NaSrLaBr6 (P3)

The starting structure is a calculated one, made by putting other elements into a structure from the Materials Project or the Crystallography Open Database and relaxing it with the learned potential PET-OMat.

Our DFT code relaxed the cell in r2SCAN, with our DFT code's soft PAW datasets, plane waves to 500 eV, Gaussian smearing of 0.02 eV. That geometry also served for G0W0@r2SCAN (VASP). A copy was also relaxed with PBEsol (our DFT code).

Computing times, on virtual CPUs of a shared AMD EPYC server
Method | k-points | One run
r2SCAN (our DFT code) | 4×4×6 | 62 s on 1 CPU
PBEsol (our DFT code) | 4×4×6 | 35 s on 1 CPU
MS2 (GPAW) | 4×4×6 | not given
DD-RSH-CAM (VASP) | 2×2×3 | not given
HSE06 (our DFT code) | 2×2×4 | 66 s on 1 CPU
G0W0@r2SCAN (VASP) | 2×2×4 | not given
evGW@r2SCAN (VASP) | 2×2×4 | not given
RPA@r2SCAN (VASP) | n/a | not given
G0W0+BSE (VASP) | 3×3×5 | not given
One run is the wall time to compute the 9-atom cell from scratch, at fixed geometry with those k-points, plus any analysis of its bands, orbitals and charges, which differs between methods. One run of DD-RSH-CAM (VASP) leaves out the run for its permittivity. Semilocal runs correct the energies, forces and stresses of HSE06 (our DFT code) for a coarse k-mesh, and a single run's time leaves them out. The time of a method with +BSE in its name includes its semilocal bands and screening, but not the run whose gap it borrows. The RPA's time for a cell covers about twenty starts of its program, on the primitive cell and several k-meshes, which count as one run.

The G0W0@r2SCAN gap is rough, as its basis and k-mesh aren't fully converged. The formation energy's elemental references include the Br2 molecule.

Property | Method and value
Band gap (eV) | r2SCAN gives 3.57, G0W0@r2SCAN gives 6.53, PBEsol gives 3.20
Formation energy (eV/atom) | r2SCAN gives −2.350, PBEsol gives −2.117
Volume per atom (Å³) | r2SCAN gives 29.41, PBEsol gives 28.19
Mean static permittivity | r2SCAN gives 10.0, PBEsol gives 10.2
Bulk modulus (GPa) | PBEsol gives 34

In r2SCAN the gap is nearly direct; the valence edge is mainly Br p; the conduction edge is mainly La f. evGW@r2SCAN tends to overestimate gaps. The self-consistent evGW@r2SCAN in the program VASP gives a band gap of 7.08 eV.

At 0 K, r2SCAN finds no imaginary vibration at the zone centre. The RPA's numerical error is about 5 meV per atom in a crystal with a clear gap and 15 in one without, or at times three times that, so it doesn't resolve smaller differences. In RPA@r2SCAN (VASP), at the r2SCAN geometry, this crystal's formation energy from the elements is −2.324 eV/atom.

data_NaSrLaBr6
_symmetry_space_group_name_H-M 'P3'
_symmetry_Int_Tables_number 143
_cell_length_a 8.07
_cell_length_b 8.07
_cell_length_c 4.693
_cell_angle_alpha 90
_cell_angle_beta 90
_cell_angle_gamma 120
loop_
_atom_site_label
_atom_site_fract_x
_atom_site_fract_y
_atom_site_fract_z
Na1 0 0 0.9967
Br1 0.3023 0.3776 0.7434
Br2 0.3894 0.0908 0.2431
Sr1 0.3333 0.6667 0.2423
La1 0.6667 0.3333 0.7451